Relaxed structures: SiO2

In SiO2, one Si atom in 8 (site 4 of 4) was replaced by Ga or Ag. All runs used one cell of 24 atoms, in which the atoms and the lattice relaxed.

Ga substituting for Si (site 4 of 4) in SiO2 (P1), 1 in 8, spin-polarized, relaxed in PBE (VASP):
24
Lattice="3.2173 -3.4582 -6.0024 -3.4645 3.6072 -6.0553 3.4371 7.0617 -0.1258" pbc="T T T"
Si 2.31 6.682 -10.607
O 3.631 6.224 -9.751
Si -1.443 2.362 -9.07
O 2.306 2.81 -8.525
O -0.209 2.167 -8.001
O 0.567 4.732 -8.004
Si 1.013 3.204 -7.631
O 6.215 3.473 -6.074
O 1.343 3.074 -6.049
O 4.657 1.911 -4.663
O -0.624 2.078 -4.576
Si 0.695 3.051 -4.55
O 2.456 -0.155 -4.156
O 0.99 7.135 -4.236
O 0.255 4.567 -4.128
O 5.125 4.384 -3.819
Si 1.617 8.581 -3.744
Ga 3.247 1.45 -3.612
O 1.813 2.566 -3.485
Si 0.494 5.906 -3.253
O 0.735 -0.667 -2.217
O -1.184 1.233 -2.122
O 1.634 5.718 -2.087
Si 2.761 6.835 -1.668
